Relaxed structures: SnSSe

The S and Se atoms of SnSSe were arranged in different patterns on the sites that they share. All patterns used one cell of 12 atoms with 8 of these sites, and the atoms and the lattice relaxed.

SnSSe (Pmn21), relaxed in HSE06+D3 (VASP):
{"group": "Pmn2_1", "cell": {"a": 3.735, "b": 6.451, "c": 12.495}, "sites": [["S", "2a", 0, 0.0874, 0.6141], ["S", "2a", 0, 0.7467, 0.8859], ["Se", "2a", 0, 0.4119, 0.1267], ["Se", "2a", 0, 0.7534, 0.3731], ["Sn", "2a", 0, 0.076, 0.9999], ["Sn", "2a", 0, 0.4172, 0.5]]}

SnSSe (Pmn21), relaxed in rev-vdW-DF2 (VASP):
{"group": "Pmn2_1", "cell": {"a": 3.778, "b": 6.524, "c": 12.045}, "sites": [["S", "2a", 0, 0.0875, 0.6214], ["S", "2a", 0, 0.7473, 0.8785], ["Se", "2a", 0, 0.4125, 0.1348], ["Se", "2a", 0, 0.7541, 0.3648], ["Sn", "2a", 0, 0.0761, 0.0002], ["Sn", "2a", 0, 0.4172, 0.4999]]}

SnSSe (Pmc21), relaxed in HSE06+D3 (VASP):
{"group": "Pmc2_1", "cell": {"a": 3.734, "b": 6.45, "c": 12.502}, "sites": [["S", "2a", 0, 0.1601, 0.1065], ["S", "2a", 0, 0.4958, 0.8797], ["Se", "2b", 0.5, 0.007, 0.3659], ["Se", "2b", 0.5, 0.3396, 0.6208], ["Sn", "2a", 0, 0.1726, 0.4936], ["Sn", "2b", 0.5, 0.3273, 0.9929]]}

SnSSe (Pmc21), relaxed in rev-vdW-DF2 (VASP):
{"group": "Pmc2_1", "cell": {"a": 3.778, "b": 6.522, "c": 12.04}, "sites": [["S", "2a", 0, 0.162, 0.1139], ["S", "2a", 0, 0.4971, 0.8719], ["Se", "2b", 0.5, 0.0075, 0.3579], ["Se", "2b", 0.5, 0.3397, 0.629], ["Sn", "2a", 0, 0.1719, 0.4943], ["Sn", "2b", 0.5, 0.3279, 0.9924]]}

SnSSe (Pmc21), relaxed in r2SCAN+D3(BJ) (VASP):
{"group": "Pmc2_1", "cell": {"a": 3.745, "b": 6.47, "c": 12.226}, "sites": [["S", "2a", 0, 0.1614, 0.1102], ["S", "2a", 0, 0.4965, 0.8758], ["Se", "2b", 0.5, 0.0072, 0.3622], ["Se", "2b", 0.5, 0.3395, 0.6247], ["Sn", "2a", 0, 0.1721, 0.494], ["Sn", "2b", 0.5, 0.3278, 0.9926]]}

SnSSe (Cmc21), relaxed in HSE06+D3 (VASP):
{"group": "Cmc2_1", "cell": {"a": 3.731, "b": 6.459, "c": 12.503}, "sites": [["S", "4a", 0, 0.0009, 0.8748], ["Se", "4a", 0, 0.3329, 0.6156], ["Sn", "4a", 0, 0.334, 0.9893]]}

SnSSe (Cmc21), relaxed in rev-vdW-DF2 (VASP):
{"group": "Cmc2_1", "cell": {"a": 3.773, "b": 6.531, "c": 12.072}, "sites": [["S", "4a", 0, 0, 0.3672], ["Se", "4a", 0, 0.3334, 0.6231], ["Sn", "4a", 0, 0.3333, 0.9893]]}

SnSSe (Cmc21), relaxed in r2SCAN+D3(BJ) (VASP):
{"group": "Cmc2_1", "cell": {"a": 3.742, "b": 6.479, "c": 12.219}, "sites": [["S", "4a", 0, 0.0004, 0.3709], ["Se", "4a", 0, 0.3337, 0.6195], ["Sn", "4a", 0, 0.3329, 0.9893]]}

SnSSe (Pm), relaxed in HSE06+D3 (VASP):
{"group": "Pm", "cell": {"a": 6.455, "b": 3.733, "c": 12.5, "beta": 90.36}, "sites": [["S", "1a", 0.0909, 0, 0.6042], ["S", "1a", 0.7521, 0, 0.8772], ["S", "1a", 0.7536, 0, 0.3771], ["S", "1b", 0.255, 0.5, 0.3767], ["Se", "1a", 0.42, 0, 0.1178], ["Se", "1b", 0.2503, 0.5, 0.8641], ["Se", "1b", 0.5914, 0.5, 0.6179], ["Se", "1b", 0.9203, 0.5, 0.1186], ["Sn", "1a", 0.0838, 0, 0.9917], ["Sn", "1a", 0.421, 0, 0.4913], ["Sn", "1b", 0.5873, 0.5, 0.9913], ["Sn", "1b", 0.9243, 0.5, 0.4909]]}

SnSSe (Pm), relaxed in rev-vdW-DF2 (VASP):
{"group": "Pm", "cell": {"a": 6.527, "b": 3.775, "c": 12.062, "beta": 90.29}, "sites": [["S", "1a", 0.0907, 0, 0.6115], ["S", "1a", 0.7524, 0, 0.8694], ["S", "1a", 0.7543, 0, 0.3697], ["S", "1b", 0.2559, 0.5, 0.3697], ["Se", "1a", 0.4202, 0, 0.1251], ["Se", "1b", 0.249, 0.5, 0.8558], ["Se", "1b", 0.5918, 0.5, 0.626], ["Se", "1b", 0.9192, 0.5, 0.1261], ["Sn", "1a", 0.0834, 0, 0.9919], ["Sn", "1a", 0.4215, 0, 0.4919], ["Sn", "1b", 0.5867, 0.5, 0.9907], ["Sn", "1b", 0.9248, 0.5, 0.491]]}
